Hexagonal Ni2Cu2InBi from first principles

The starting structure is that of Ni2In (P6_3/mmc), with 1/2 of the In replaced by Bi and 1/2 of the Ni replaced by Cu in one ordered arrangement.

Our DFT code relaxed the cell in r2SCAN, with our DFT code's soft PAW datasets, plane waves to 500 eV, Gaussian smearing of 0.1 eV. That geometry also served for RPA@r2SCAN (VASP). A copy was also relaxed with the hybrid HSE06 (our DFT code) and PBEsol (our DFT code).

Computing times, on virtual CPUs of a shared AMD EPYC server
Method | k-points | One run
r2SCAN (our DFT code) | 10×10×7 | 72 s on 1 CPU
r2SCAN (GPAW) | 10×10×7 | not given
PBEsol (our DFT code) | 10×10×7 | 45 s on 1 CPU
rSCAN (GPAW) | 10×10×7 | not given
HSE06 (our DFT code) | 8×8×6 | 59 s on 6 CPUs
RPA@r2SCAN (VASP) | n/a | not given
One run is the wall time to compute the 6-atom cell from scratch, at fixed geometry with those k-points, plus any analysis of its bands, orbitals and charges, which differs between methods. The RPA's time for a cell covers about twenty starts of its program, on the primitive cell and several k-meshes, which count as one run.

A machine-learned potential finds that this structure, once disturbed, distorts and gains at least 98 meV per atom. The properties listed below are for a state with no moment on Ni. The RPA's numerical error is about 5 meV per atom in a crystal with a clear gap and 15 in one without, or at times three times that, so it doesn't resolve smaller differences. Its formation energies count from magnetic elements whose own energies can be 0.1 to 0.2 eV per atom off. HSE06 tends to make a metal's bands too wide and its moments too large, so a GGA is often nearer to measurement. The density of states is a broadened average over interpolated bands, and can be 20% or more from the value at the Fermi level itself.

The crystal is hexagonal, P-6m2 (No. 187), with a = 4.436 Å, c = 5.333 Å. Its sites are Ni 1f (2/3, 1/3, 1/2), 1c (1/3, 2/3, 0); Cu 2g (0, 0, 0.266); In 1d (1/3, 2/3, 1/2); Bi 1e (2/3, 1/3, 0).

At 0 K, PBEsol finds a vibration that is very soft or unstable. In r2SCAN it is unstable against its elements.

Property | r2SCAN | HSE06 | PBEsol | RPA@r2SCAN
Formation energy (eV/atom) | 0.146 | 0.007 | 0.104 | 0.049
Volume per atom (Å³) | 15.15 | 15.23 | 14.90 | n/a
Density of states at E_F (states/eV per atom) | 0.29 | 0.20 | 0.30 | n/a
Highest phonon at Γ (cm⁻¹) | n/a | n/a | 202 | n/a

It has no band gap in r2SCAN. It has none in HSE06 either.